Relaxed structures: GaAl7As8

A uniaxial stress strained GaAl7As8 along [100]. Positive strain is tensile. Indices refer to the conventional cell of the ordered crystal (C2/m). On the hexagonal axes of the simpler crystal in which Al and Ga aren't told apart, [100] is of the type <0001>. The atoms and the rest of the lattice relaxed, so that the only stress is the imposed one.

GaAl7As8 (C2/m), -0.75% uniaxial strain along [100], relaxed in PBEsol (VASP):
{"group": "C2/m", "cell": {"a": 11.809, "b": 7.53, "c": 6.521, "beta": 90.05}, "sites": [["Al", "2c", 0, 0, 0.5], ["Al", "4e", 0.25, 0.25, 0], ["Al", "4g", 0, 0.2498, 0], ["Al", "4i", 0.2483, 0.5, 0.5019], ["As", "4i", 0.1246, 0, 0.1677], ["As", "4i", 0.1268, 0.5, 0.1641], ["As", "8j", 0.126, 0.2478, 0.6682], ["Ga", "2d", 0, 0.5, 0.5]]}

GaAl7As8 (C2/m), -1.5% uniaxial strain along [100], relaxed in PBEsol (VASP):
{"group": "C2/m", "cell": {"a": 11.72, "b": 7.549, "c": 6.531, "beta": 90.03}, "sites": [["Al", "2c", 0, 0, 0.5], ["Al", "4e", 0.25, 0.25, 0], ["Al", "4g", 0, 0.2497, 0], ["Al", "4i", 0.2483, 0.5, 0.5018], ["As", "4i", 0.1247, 0, 0.1676], ["As", "4i", 0.1268, 0.5, 0.164], ["As", "8j", 0.126, 0.2478, 0.668], ["Ga", "2d", 0, 0.5, 0.5]]}

GaAl7As8 (C2/m), -2.25% uniaxial strain along [100], relaxed in PBEsol (VASP):
{"group": "C2/m", "cell": {"a": 11.631, "b": 7.566, "c": 6.542, "beta": 90.02}, "sites": [["Al", "2c", 0, 0, 0.5], ["Al", "4e", 0.25, 0.25, 0], ["Al", "4g", 0, 0.2497, 0], ["Al", "4i", 0.2482, 0.5, 0.5018], ["As", "4i", 0.1248, 0, 0.1676], ["As", "4i", 0.1268, 0.5, 0.164], ["As", "8j", 0.126, 0.2477, 0.668], ["Ga", "2d", 0, 0.5, 0.5]]}

GaAl7As8 (C2/m), -2.25% uniaxial strain along [100], other dimensions held, relaxed in PBEsol (VASP):
{"group": "C2/m", "cell": {"a": 11.631, "b": 7.506, "c": 6.516, "beta": 90.08}, "sites": [["Al", "2c", 0, 0, 0.5], ["Al", "4e", 0.25, 0.25, 0], ["Al", "4g", 0, 0.2498, 0], ["Al", "4i", 0.2483, 0.5, 0.5019], ["As", "4i", 0.1248, 0, 0.1677], ["As", "4i", 0.1268, 0.5, 0.1643], ["As", "8j", 0.126, 0.2478, 0.6682], ["Ga", "2d", 0, 0.5, 0.5]]}
